Relaxed structures: Sr2Pt3Zn4In

In Sr2Pt3Zn4In, one Zn atom in 12 (site 1 of 3) was replaced by Ni or Cd. All runs used one cell of 30 atoms, in which the atoms and the lattice relaxed.

Sr2Pt3Zn4In (C222), relaxed in PBEsol (our DFT code):
{"group": "C222", "cell": {"a": 5.875, "b": 5.911, "c": 11.4}, "sites": [["In", "2b", 0, 0.5, 0], ["Pt", "2a", 0, 0, 0], ["Pt", "4k", 0.25, 0.25, 0.3691], ["Sr", "4k", 0.25, 0.25, 0.7368], ["Zn", "2c", 0, 0.5, 0.5], ["Zn", "2d", 0, 0, 0.5], ["Zn", "4k", 0.25, 0.25, 0.148]]}

Sr2Pt3Zn4In (C222), relaxed in BEEF-vdW (VASP):
{"group": "C222", "cell": {"a": 6.038, "b": 6.07, "c": 11.719}, "sites": [["In", "2b", 0, 0.5, 0], ["Pt", "2a", 0, 0, 0], ["Pt", "4k", 0.25, 0.25, 0.3684], ["Sr", "4k", 0.25, 0.25, 0.7366], ["Zn", "2c", 0, 0.5, 0.5], ["Zn", "2d", 0, 0, 0.5], ["Zn", "4k", 0.25, 0.25, 0.1487]]}

Ni substituting for Zn (site 1 of 3) in Sr2Pt3Zn4In (C222), 1 in 12, relaxed in PBEsol (our DFT code):
{"group": "C222", "cell": {"a": 5.85, "b": 17.688, "c": 11.378}, "sites": [["In", "2a", 0, 0, 0], ["In", "4g", 0, 0.3323, 0], ["Ni", "2d", 0, 0, 0.5], ["Pt", "2b", 0, 0.5, 0], ["Pt", "4g", 0, 0.1674, 0], ["Pt", "4k", 0.25, 0.25, 0.3721], ["Pt", "8l", 0.2483, 0.0814, 0.6317], ["Sr", "4k", 0.25, 0.25, 0.7318], ["Sr", "8l", 0.2499, 0.4173, 0.2654], ["Zn", "2c", 0, 0.5, 0.5], ["Zn", "4h", 0, 0.1627, 0.5], ["Zn", "4h", 0, 0.3354, 0.5], ["Zn", "4k", 0.25, 0.25, 0.1508], ["Zn", "8l", 0.2499, 0.4159, 0.8515]]}

Ni substituting for Zn (site 1 of 3) in Sr2Pt3Zn4In (C222), 1 in 12, relaxed in BEEF-vdW (VASP):
{"group": "C222", "cell": {"a": 6.0, "b": 18.154, "c": 11.714}, "sites": [["In", "2a", 0, 0, 0], ["In", "4g", 0, 0.3319, 0], ["Ni", "2d", 0, 0, 0.5], ["Pt", "2b", 0, 0.5, 0], ["Pt", "4g", 0, 0.1671, 0], ["Pt", "4k", 0.25, 0.25, 0.3717], ["Pt", "8l", 0.2496, 0.0816, 0.6326], ["Sr", "4k", 0.25, 0.25, 0.7308], ["Sr", "8l", 0.2494, 0.0825, 0.2664], ["Zn", "2c", 0, 0.5, 0.5], ["Zn", "4h", 0, 0.1618, 0.5], ["Zn", "4h", 0, 0.3351, 0.5], ["Zn", "4k", 0.25, 0.25, 0.152], ["Zn", "8l", 0.2493, 0.4157, 0.8505]]}

Cd substituting for Zn (site 1 of 3) in Sr2Pt3Zn4In (C222), 1 in 12, relaxed in PBEsol (our DFT code):
{"group": "C222", "cell": {"a": 5.884, "b": 17.762, "c": 11.496}, "sites": [["Cd", "2d", 0, 0, 0.5], ["In", "2a", 0, 0, 0], ["In", "4g", 0, 0.332, 0], ["Pt", "2b", 0, 0.5, 0], ["Pt", "4g", 0, 0.1668, 0], ["Pt", "4k", 0.25, 0.25, 0.368], ["Pt", "8l", 0.2372, 0.4127, 0.6363], ["Sr", "4k", 0.25, 0.25, 0.7385], ["Sr", "8l", 0.247, 0.0834, 0.2607], ["Zn", "2c", 0, 0.5, 0.5], ["Zn", "4h", 0, 0.1669, 0.5], ["Zn", "4h", 0, 0.3314, 0.5], ["Zn", "4k", 0.25, 0.25, 0.1483], ["Zn", "8l", 0.2477, 0.4165, 0.8546]]}

Cd substituting for Zn (site 1 of 3) in Sr2Pt3Zn4In (C222), 1 in 12, relaxed in BEEF-vdW (VASP):
{"group": "C222", "cell": {"a": 6.05, "b": 18.244, "c": 11.818}, "sites": [["Cd", "2d", 0, 0, 0.5], ["In", "2a", 0, 0, 0], ["In", "4g", 0, 0.3312, 0], ["Pt", "2b", 0, 0.5, 0], ["Pt", "4g", 0, 0.1671, 0], ["Pt", "4k", 0.25, 0.25, 0.3679], ["Pt", "8l", 0.2371, 0.4128, 0.6378], ["Sr", "4k", 0.25, 0.25, 0.7379], ["Sr", "8l", 0.2472, 0.0834, 0.2602], ["Zn", "2c", 0, 0.5, 0.5], ["Zn", "4h", 0, 0.1668, 0.5], ["Zn", "4h", 0, 0.3319, 0.5], ["Zn", "4k", 0.25, 0.25, 0.1498], ["Zn", "8l", 0.2475, 0.4162, 0.8547]]}

Cd substituting for Zn (site 1 of 3) in Sr2Pt3Zn4In (C222), 1 in 12, relaxed in r2SCAN (our DFT code):
{"group": "C222", "cell": {"a": 5.955, "b": 17.966, "c": 11.494}, "sites": [["Cd", "2d", 0, 0, 0.5], ["In", "2a", 0, 0, 0], ["In", "4g", 0, 0.3317, 0], ["Pt", "2b", 0, 0.5, 0], ["Pt", "4g", 0, 0.167, 0], ["Pt", "4k", 0.25, 0.25, 0.3695], ["Pt", "8l", 0.2373, 0.4127, 0.6354], ["Sr", "4k", 0.25, 0.25, 0.7386], ["Sr", "8l", 0.2476, 0.0835, 0.2599], ["Zn", "2c", 0, 0.5, 0.5], ["Zn", "4h", 0, 0.1669, 0.5], ["Zn", "4h", 0, 0.3316, 0.5], ["Zn", "4k", 0.25, 0.25, 0.1482], ["Zn", "8l", 0.2478, 0.4164, 0.8552]]}

Cd substituting for Zn (site 1 of 3) in Sr2Pt3Zn4In (C222), 1 in 12, relaxed in HSE06 (our DFT code):
{"group": "C222", "cell": {"a": 5.943, "b": 18.016, "c": 11.687}, "sites": [["Cd", "2d", 0, 0, 0.5], ["In", "2a", 0, 0, 0], ["In", "4g", 0, 0.3313, 0], ["Pt", "2b", 0, 0.5, 0], ["Pt", "4g", 0, 0.167, 0], ["Pt", "4k", 0.25, 0.25, 0.3688], ["Pt", "8l", 0.2381, 0.4131, 0.6364], ["Sr", "4k", 0.25, 0.25, 0.7372], ["Sr", "8l", 0.2475, 0.0834, 0.261], ["Zn", "2c", 0, 0.5, 0.5], ["Zn", "4h", 0, 0.1668, 0.5], ["Zn", "4h", 0, 0.332, 0.5], ["Zn", "4k", 0.25, 0.25, 0.1497], ["Zn", "8l", 0.2476, 0.4162, 0.8543]]}
